Crystal record: V2Sb2Ga2O9 (Pbam)

The starting structure is that of Bi2Ga2Al2O9 (Pbam), with Al replaced by V, and Bi replaced by Sb.

Method
VASP relaxed the atoms and the lattice in PBE+U, with PBE PAW potentials (O, V_pv, Ga_d, Sb), a 520 eV cutoff, Gaussian smearing of 0.05 eV, U = 3.25 eV on V d and 3×3×4 k-points along the computed cell's own vectors. r2SCAN was run once at that geometry, with no U, from the same starting spins. The spins are collinear and spin–orbit coupling is left out, so no moment has an orbital part. An atom's moment is the part within a sphere round it, so the atoms' moments needn't add up to the cell's. In a test, such moments on V to Ni lay typically 0.2 to 0.4 μB from measured ordered moments. In a test, a search of spin orders like the one below ended with antiparallel spins for three in four known antiferromagnets, and with parallel ones for seven in eight ferromagnets.

Computing times, on virtual CPUs of a shared server
Method | k-points | Work | Runs | Total CPU time
PBE+U (VASP) | 3×3×4 | 1 cell of 30 atoms, relaxed | 8 | 25 h
r2SCAN (VASP) | 3×3×4 | 1 cell of 30 atoms, fixed geometry | 1 | 3.6 h
A total includes any relaxation, mostly from another method's geometry, and further runs for band edges, spin states, other properties or references, whose cells and meshes can differ.

The PBE+U formation energy is against the pure elements, each relaxed by the same method but with no U on V. It includes the fitted corrections of Wang et al. (2021) that the Materials Project uses: −0.687 eV for each O and −1.700 eV for each V. In a test on known compounds, such values lay typically 0.05 eV per atom from measured enthalpies, and over 0.18 in one case of ten. It doesn't show whether the crystal is stable against other compounds.

Structure
The crystal is orthorhombic (Pbam). Its 30-atom cell in fractional coordinates:
a, b, c = 8.29, 8.324, 6.009 Å; α, β, γ = 90°, 90°, 90°
O 0.3493 0.074 0.5
O 0.6507 0.926 0.5
O 0.1507 0.574 0.5
O 0.8493 0.426 0.5
O 0.1342 0.293 0.2566
O 0.8658 0.707 0.7434
O 0.8658 0.707 0.2566
O 0.3658 0.793 0.7434
O 0.1342 0.293 0.7434
O 0.6342 0.207 0.2566
O 0.6342 0.207 0.7434
O 0.3658 0.793 0.2566
O 0.3665 0.0998 0
O 0.6335 0.9002 0
O 0.1335 0.5998 0
O 0.8665 0.4002 0
O 0 0 0
O 0.5 0.5 0
V 0 0.5 0.241
V 0 0.5 0.759
V 0.5 0 0.759
V 0.5 0 0.241
Ga 0.15 0.1572 0
Ga 0.85 0.8428 0
Ga 0.35 0.6572 0
Ga 0.65 0.3428 0
Sb 0.3042 0.3177 0.5
Sb 0.6958 0.6823 0.5
Sb 0.1958 0.8177 0.5
Sb 0.8042 0.1823 0.5

Spin moments in μB, in the same order of atoms:
PBE+U: 0.00 0.00 0.00 0.00 −0.01 0.01 −0.01 −0.01 0.01 0.01 −0.01 0.01 0.00 0.00 0.00 0.00 0.00 0.00 1.86 −1.86 1.86 −1.86 0.00 0.00 0.00 0.00 0.00 0.00 0.00 0.00
r2SCAN: 0.00 0.00 0.00 0.00 −0.01 0.01 −0.01 −0.01 0.01 0.01 −0.01 0.01 0.00 0.00 0.00 0.00 0.00 0.00 1.78 −1.78 1.78 −1.78 0.00 0.00 0.00 0.00 0.00 0.00 0.00 0.00

Results
Net spin moment of the 30-atom cell: PBE+U gives 0.00 μB, r2SCAN gives 0.00 μB
Formation energy: PBE+U gives −2.190 eV/atom
Volume: PBE+U gives 13.82 Å³ per atom

In PBE+U the state given has antiparallel spins that cancel, and a gap at the computed k-points. Its spins started with sizes of 3 μB on V. The crystal was first relaxed from a start with parallel spins, and two other patterns of signs were then tried at that geometry. The lower lay 7 meV per atom of V below the first state, so it was relaxed in its turn and is the one given. The first had parallel spins, with a net moment of 8.00 μB for this cell. So small a difference leaves the true order open. The relaxation kept the symmetry of the atoms and their starting spins. Any distortions of under 0.02 Å were then averaged out.